Relaxed structures: TlGeI3

One point defect at a time was put into TlGeI3: Ge vacancy; I vacancy (site 2 of 2); Ge-on-I antisite (site 2 of 2). The perfect cell has 30 atoms. Its lattice was held, and the atoms relaxed.

TlGeI3 (Cmcm), relaxed in PBE:
{"group": "Cmcm", "cell": {"a": 4.436, "b": 15.027, "c": 11.518}, "sites": [["Ge", "4a", 0, 0, 0], ["I", "4c", 0, 0.0637, 0.75], ["I", "8f", 0, 0.3667, 0.5489], ["Tl", "4c", 0, 0.2587, 0.25]]}

A neutral Ge vacancy in TlGeI3 (Cmcm), 30-atom cell, relaxed in r2SCAN:
29
Lattice="6.6022 7.4096 0 -6.6022 7.4096 0 0 0 11.4241" pbc="T T T"
Ge -2.385 7.297 0.138
Ge 1.778 7.304 0.107
I 4.306 9.521 0.341
I 0.036 9.352 0.615
I -4.045 9.601 0.611
I 0.172 14.355 2.239
I -2.187 6.453 2.808
I 2.172 6.487 2.779
Tl 0.09 3.744 2.939
Tl -2.194 11.172 3.204
Tl 2.196 11.201 3.213
I 4.404 9.411 5.032
I -4.397 9.408 5.115
I 0.01 9.495 5.203
Ge -2.302 7.523 5.841
Ge 2.387 7.501 5.809
I 0.016 5.452 6.176
I -4.35 5.496 6.306
I 4.388 5.501 6.335
Tl -2.149 3.691 8.139
Tl 2.196 3.681 8.12
Tl 0.119 11.068 8.368
I -2.19 8.393 8.513
I 2.284 8.358 8.49
I 0.261 0.386 9.214
I 0.029 5.321 10.814
I -4.075 5.075 10.889
I 4.348 5.193 11.005
Ge 5.659 7.367 11.411

A neutral Ge vacancy in TlGeI3 (Cmcm), 30-atom cell, relaxed in PBE:
29
Lattice="6.6547 7.5134 0 -6.6547 7.5134 0 0 0 11.5177" pbc="T T T"
Ge -2.323 7.421 0.125
Ge 1.841 7.414 0.086
I 4.324 9.685 0.25
I 0.019 9.432 0.607
I -3.997 9.803 0.594
I 0.24 14.627 2.234
I -2.194 6.548 2.845
I 2.185 6.582 2.822
Tl 0.085 3.828 2.977
Tl -2.238 11.384 3.301
Tl 2.203 11.427 3.286
I 4.389 9.533 5.043
I -4.43 9.526 5.139
I -0.007 9.604 5.252
Ge 2.35 7.595 5.835
Ge -2.302 7.62 5.867
I -0.004 5.551 6.217
I -4.39 5.589 6.364
I 4.367 5.581 6.421
Tl -2.205 3.697 8.137
Tl 2.193 3.673 8.151
Tl 0.099 11.203 8.436
I -2.219 8.523 8.59
I 2.26 8.483 8.564
I -6.311 7.792 9.324
I 0.018 5.446 10.916
I -4.013 5.064 11.005
I 4.355 5.231 11.189
Ge 5.681 7.464 11.505

A neutral I vacancy (site 2 of 2) in TlGeI3 (Cmcm), 30-atom cell, spin-polarized, relaxed in r2SCAN:
29
Lattice="6.6022 7.4096 0 -6.6022 7.4096 0 0 0 11.4241" pbc="T T T"
Ge -2.143 7.202 0.032
Ge 2.201 7.509 0.046
Ge -0.058 14.612 0.032
I 0.079 9.338 0.584
I 4.323 9.338 0.584
I -2.22 6.502 2.815
Tl 2.201 11.209 2.848
I 0.02 13.912 2.815
Tl -0.072 3.887 2.936
I 2.201 6.446 2.881
Tl -2.128 11.297 2.936
I 0.07 9.419 5.143
I 4.331 9.419 5.143
I -4.401 9.495 5.104
Ge 2.201 7.436 5.683
Ge 0.026 0.089 5.825
Ge -2.227 7.499 5.825
I -0.102 5.429 6.278
I 4.503 5.429 6.278
I -4.401 5.514 6.287
Tl 2.201 3.797 8.341
Tl -2.267 3.515 8.5
Tl 0.066 10.924 8.5
I 0.058 1.003 8.555
I 2.201 8.218 8.593
I -2.259 8.413 8.555
I -4.401 5.391 10.845
I -0.134 5.328 10.859
I 4.536 5.328 10.859

A neutral I vacancy (site 2 of 2) in TlGeI3 (Cmcm), 30-atom cell, spin-polarized, relaxed in PBE:
29
Lattice="6.6547 7.5134 0 -6.6547 7.5134 0 0 0 11.5177" pbc="T T T"
Ge 2.218 7.594 0.041
I 0.076 9.444 0.58
I 4.361 9.444 0.58
I 2.218 6.527 2.893
I -2.251 6.66 2.873
Tl 2.218 11.488 2.852
I 0.033 14.174 2.873
Tl -0.123 4.038 3.109
Tl -2.096 11.551 3.109
I -4.436 9.6 5.139
I 0.077 9.53 5.203
I 4.359 9.53 5.203
Ge 2.218 7.557 5.734
Ge 0.024 0.054 5.804
Ge -2.243 7.568 5.804
I -0.1 5.528 6.329
I 4.536 5.528 6.329
I -4.436 5.603 6.316
Tl 2.218 3.689 8.291
Tl -2.28 3.529 8.573
Tl 0.062 11.043 8.573
I 0.035 0.99 8.674
I 2.218 8.358 8.653
I -2.254 8.504 8.674
I -0.067 5.385 10.941
I 4.504 5.385 10.941
I -4.436 5.503 10.947
Ge -2.038 7.279 11.467
Ge -0.181 14.792 11.467

A neutral Ge-on-I antisite (site 2 of 2) in TlGeI3 (Cmcm), 30-atom cell, spin-polarized, relaxed in r2SCAN:
30
Lattice="6.6022 7.4096 0 -6.6022 7.4096 0 0 0 11.4241" pbc="T T T"
Ge 2.188 6.921 0.078
Ge -6.35 7.392 0.486
I -0.087 9.297 0.524
I 4.634 9.131 0.614
Ge -4.224 8.83 1.073
Tl 2.165 11.019 2.534
Tl -2.327 10.986 2.613
Tl 0.062 3.543 2.688
I -2.854 7.014 2.66
I 2.117 6.365 2.791
I -0.169 13.617 2.892
I -0.057 9.633 5.058
I 4.339 9.577 5.134
I -4.563 9.664 5.193
Ge -2.035 7.712 5.83
Ge 2.398 7.642 5.853
Ge -6.398 7.586 5.986
I -0.179 5.631 6.206
I -4.395 5.591 6.299
I 4.347 5.587 6.313
Tl 2.129 3.874 8.314
Tl -2.14 3.635 8.503
I 2.187 8.428 8.501
I -2.199 8.634 8.454
Tl 0.078 11.307 8.547
I 0.113 0.923 8.64
I -4.276 5.075 10.796
I 4.241 5.082 10.842
I 0.168 5.033 10.922
Ge -2.305 7.559 11.286

A neutral Ge-on-I antisite (site 2 of 2) in TlGeI3 (Cmcm), 30-atom cell, spin-polarized, relaxed in PBE:
30
Lattice="6.6547 7.5134 0 -6.6547 7.5134 0 0 0 11.5177" pbc="T T T"
Ge 2.224 7.039 0.137
Ge -6.479 7.399 0.419
I 0.008 9.347 0.536
I 4.562 9.225 0.638
Ge -4.248 8.84 1.044
Tl -2.309 11.098 2.541
Tl 0.159 3.396 2.593
Tl 2.197 11.234 2.569
I -2.856 7.097 2.711
I 2.132 6.35 2.845
I -0.169 13.801 2.92
I -0.02 9.741 5.123
I 4.37 9.721 5.185
I -4.544 9.812 5.238
Ge -2.144 7.824 5.915
Ge 2.329 7.781 5.898
Ge 0.112 0.243 6.035
I -0.182 5.763 6.301
I -4.429 5.764 6.376
I 4.438 5.752 6.395
Tl 2.165 3.999 8.369
Tl -2.184 3.705 8.561
I 2.191 8.565 8.586
I -2.253 8.798 8.58
Tl 0.085 11.434 8.565
I 0.093 1.062 8.709
I -4.358 5.243 10.901
I 4.329 5.157 10.931
I 0.18 5.088 11.009
Ge -2.246 7.612 11.361
